Relaxed structures: TiN

A uniaxial stress strained TiN along [111]. Positive strain is tensile. The atoms and the rest of the lattice relaxed, so that the only stress is the imposed one.

TiN (Fm-3m), -1.2% uniaxial strain along [111], relaxed in PBE (Quantum ESPRESSO):
{"group": "R-3m", "cell": {"a": 3.013, "c": 7.268}, "sites": [["N", "3b", 0, 0, 0.5], ["Ti", "3a", 0, 0, 0]]}

TiN (Fm-3m), -2.4% uniaxial strain along [111], relaxed in PBE (Quantum ESPRESSO):
{"group": "R-3m", "cell": {"a": 3.022, "c": 7.18}, "sites": [["N", "3b", 0, 0, 0.5], ["Ti", "3a", 0, 0, 0]]}

TiN (Fm-3m), -3.6% uniaxial strain along [111], relaxed in PBE (Quantum ESPRESSO):
{"group": "R-3m", "cell": {"a": 3.033, "c": 7.092}, "sites": [["N", "3b", 0, 0, 0.5], ["Ti", "3a", 0, 0, 0]]}

TiN (Fm-3m), -3.6% uniaxial strain along [111], other dimensions held, relaxed in PBE (Quantum ESPRESSO):
{"group": "R-3m", "cell": {"a": 3.003, "c": 7.092}, "sites": [["N", "3b", 0, 0, 0.5], ["Ti", "3a", 0, 0, 0]]}
